Computed properties of Ta4CrRu3N4 (I4mm)

Ta4CrRu3N4 was built from TaMoN (P4/nmm) by replacing Mo by Cr, then replacing 75% of the Cr by Ru in an ordered pattern.

r2SCAN: meta-GGA DFT (our DFT code), gave the structure
PBEsol: plane-wave DFT (our DFT code), relaxed for itself
PET-OMat-S: machine-learned potential, relaxed for itself

Computing times, on virtual CPUs of a shared AMD EPYC server
Method | k-points | One run
r2SCAN (our DFT code) | 7×7×7 | 82 s on 1 CPU
PBEsol (our DFT code) | 7×7×7 | 36 s on 1 CPU
mBEEF (VASP) | 7×7×7 | not given
PET-OMat-S | n/a | 1 s on 1 CPU
One run is the wall time to compute the 12-atom cell from scratch, at fixed geometry with those k-points, plus any analysis of its bands, orbitals and charges, which differs between methods.

The properties listed below are for a state with no moment on Cr. The density of states is a broadened average over interpolated bands, and can be 20% or more from the value at the Fermi level itself.

The crystal is tetragonal (I4mm). Its primitive cell in fractional coordinates:
a, b, c = 4.26, 4.26, 8.311 Å; α, β, γ = 104.85°, 104.85°, 90°
N 0.1893 0.1893 0.8787
N 0.6893 0.6893 0.8787
N 0.3086 0.8086 0.1171
N 0.8134 0.3134 0.1268
Ru 0.0526 0.0526 0.6051
Ru 0.5526 0.5526 0.6051
Ru 0.4419 0.9419 0.3838
Cr 0.9478 0.4478 0.3956
Ta 0.8359 0.8359 0.1717
Ta 0.3359 0.3359 0.1717
Ta 0.6666 0.1666 0.8332
Ta 0.1662 0.6662 0.8324

Formation energy (eV/atom): r2SCAN gives −0.698, PBEsol gives −0.712, PET-OMat-S gives −0.654
Volume per atom (Å³): r2SCAN gives 11.72, PBEsol gives 11.55, PET-OMat-S gives 11.98
Bulk modulus (GPa): PBEsol gives 323, PET-OMat-S gives 274
Density of states within 0.4 eV of E_F (states/eV per atom): r2SCAN gives 0.64, PBEsol gives 0.73

It has no band gap in r2SCAN, and the states at the Fermi level are mainly Ru d, Cr d and Ta d.

At 0 K, r2SCAN finds no imaginary vibration at the zone centre, though PET-OMat-S finds it unstable, with imaginary vibration in a supercell of 48 atoms (down to 28i cm⁻¹). Its r2SCAN energy of mixing from TaCrN and TaRuN in the P4/nmm structure is +24 meV/atom.